Relaxed structures: Zr2Ag

The outermost plane of Zr on both faces of a (001) film of Zr2Ag was replaced by Ti or Hf. The film has 6 atoms in its cell. They relaxed, at the in-plane lattice that an earlier step gave it.

A (001) film of Zr2Ag, about 12 Å thick, relaxed in PBEsol:
6
Lattice="3.2175 0 0 0 3.2175 0 0 0 22.8354" pbc="T T F"
Zr 0 0 6.578
Ag 1.609 1.609 8.462
Zr 0 0 10.381
Zr 1.609 1.609 12.455
Ag 0 0 14.373
Zr 1.609 1.609 16.257

A (001) film of Zr2Ag, about 12 Å thick, with Ti for the outermost Zr, spin-polarized, relaxed in PBEsol:
6
Lattice="3.2175 0 0 0 3.2175 0 0 0 22.6796" pbc="T T F"
Ti 0 0 6.711
Ag 1.609 1.609 8.274
Zr 0 0 10.283
Zr 1.609 1.609 12.397
Ag 0 0 14.405
Ti 1.609 1.609 15.969

A (001) film of Zr2Ag, about 12 Å thick, with Hf for the outermost Zr, relaxed in PBEsol:
6
Lattice="3.2175 0 0 0 3.2175 0 0 0 22.6796" pbc="T T F"
Hf 0 0 6.535
Ag 1.609 1.609 8.369
Zr 0 0 10.305
Zr 1.609 1.609 12.375
Ag 0 0 14.311
Hf 1.609 1.609 16.145
